Tetragonal Ta2PbSiGe4 from first principles

This crystal was modelled from SnGe (F-43m; itself made from Ge by substitution) by replacing 25% of the Sn by Si in an ordered pattern, then replacing Sn by Pb, then replacing 66.7% of the Pb by Ta in an ordered pattern.

The DFT code relaxed the cell in PBE, with the DFT code's soft PAW datasets, plane waves to 420 eV, Gaussian smearing of 0.1 eV. A copy was also relaxed with the machine-learned potential PET-OMat-S and r2SCAN.

Computing times, on virtual CPUs of a shared Intel Xeon (Granite Rapids) server
Method | k-points | One run
PBE | 6×6×6 | 1.8 min on 1 CPU
r2SCAN | 6×6×6 | 71 s on 1 CPU
PET-OMat-S | n/a | under 1 s on 1 CPU
One run is the wall time to compute the 8-atom cell from scratch, at fixed geometry with those k-points, plus any analysis of its bands, orbitals and charges, which differs between methods.

The density of states is a broadened average over interpolated bands, and can be 20% or more from the value at the Fermi level itself.

data_Ta2PbSiGe4
_symmetry_space_group_name_H-M 'P-42m'
_symmetry_Int_Tables_number 111
_cell_length_a 6
_cell_length_b 6
_cell_length_c 5.935
_cell_angle_alpha 90
_cell_angle_beta 90
_cell_angle_gamma 90
loop_
_atom_site_label
_atom_site_fract_x
_atom_site_fract_y
_atom_site_fract_z
Ge1 0.2186 0.2186 0.2668
Si1 0 0 0
Ta1 0 0.5 0.5
Pb1 0.5 0.5 0

Formation energy (eV/atom): PBE gives 0.657, PET-OMat-S gives 0.643, r2SCAN gives 0.646
Volume per atom (Å³): PBE gives 26.71, PET-OMat-S gives 26.75, r2SCAN gives 25.92
Bulk modulus (GPa): PET-OMat-S gives 63
Density of states within 0.4 eV of E_F (states/eV per atom): PBE gives 0.59, r2SCAN gives 0.56

It has no band gap in PBE, and the states at the Fermi level are mainly Ta d.

At 0 K, PBE finds a vibration that is very soft or unstable. In PBE it is unstable against its elements.